Computed properties of Ti3VC2N2 (R-3m)

The starting structure is that of TiN (Fm-3m), with 1/4 of the Ti replaced by V and 1/2 of the N replaced by C in one ordered arrangement.

Method
PBE: plane-wave DFT (VASP), gave the structure
PET-OMAD-S: machine-learned potential, relaxed for itself

Computing times, on virtual CPUs of a shared server
Method | k-points | One run
PBE (VASP) | 13×13×13 | 4.8 min on 2 CPUs
r2SCAN (VASP) | 13×13×13 | 4.1 min on 8 CPUs
PET-OMAD-S | n/a | under 1 s on 1 CPU
One run is the wall time to compute the 8-atom cell from scratch, at fixed geometry with those k-points, plus any analysis of its bands, orbitals and charges, which differs between methods.

The density of states is a broadened average over interpolated bands, and can be 20% or more from the value at the Fermi level itself. The formation energy's elemental references include diamond-cubic C. The k-mesh alone can make changes of about 3% in the density of states, so its trend here is hardly resolved.

Properties
Property | Method and value
Formation energy (eV/atom) | PBE gives −1.233, PET-OMAD-S gives −1.379
Volume per atom (Å³) | PBE gives 9.58, PET-OMAD-S gives 9.28
Bulk modulus (GPa) | PET-OMAD-S gives 274
Density of states at E_F (states/eV per atom) | PBE gives 0.42

It has no band gap in PBE, and the states at the Fermi level are mainly Ti d and V d.

Stability
At 0 K, PET-OMAD-S finds no imaginary vibration in a supercell of 32 atoms.

Structure
The crystal is trigonal (R-3m). Its primitive cell in JSON:
{"lattice_angstrom": [[0.0, -1.5016, 2.6008], [0.0, -1.5016, -2.6008], [9.8073, 1.5016, -0.8669]], "species": ["C", "C", "N", "N", "Ti", "Ti", "Ti", "V"], "fractional": [[0.7471, 0.8736, 0.6207], [0.2529, 0.1264, 0.3793], [0.7496, 0.3748, 0.1244], [0.2504, 0.6252, 0.8756], [0.5035, 0.7517, 0.2552], [0.0, 0.0, 0.0], [0.4965, 0.2483, 0.7448], [0.0, 0.5, 0.5]]}